Relaxed structures: SbSBr

In SbSBr, every S atom was replaced by O or Se. Each began in the structure of SbSBr, and the atoms and the lattice relaxed within its symmetry.

SbOBr (Pnma), relaxed in PBE+D3(BJ) (VASP):
{"group": "Pnma", "cell": {"a": 7.039, "b": 3.855, "c": 9.271}, "sites": [["Br", "4c", 0.0612, 0.75, 0.6714], ["O", "4c", 0.1108, 0.75, 0.0293], ["Sb", "4c", 0.1794, 0.25, 0.9326]]}

SbSeBr (Pnma), relaxed in PBE+D3(BJ) (VASP):
{"group": "Pnma", "cell": {"a": 8.271, "b": 3.997, "c": 10.227}, "sites": [["Br", "4c", 0.0215, 0.25, 0.3169], ["Sb", "4c", 0.1229, 0.25, 0.8643], ["Se", "4c", 0.1792, 0.75, 0.0478]]}

SbSeBr (Pnma), held on the lattice of SbSBr, relaxed in PBE+D3(BJ) (VASP):
{"group": "Pnma", "cell": {"a": 8.185, "b": 3.93, "c": 9.728}, "sites": [["Br", "4c", 0.0163, 0.25, 0.3297], ["Sb", "4c", 0.1313, 0.25, 0.861], ["Se", "4c", 0.1769, 0.75, 0.0549]]}
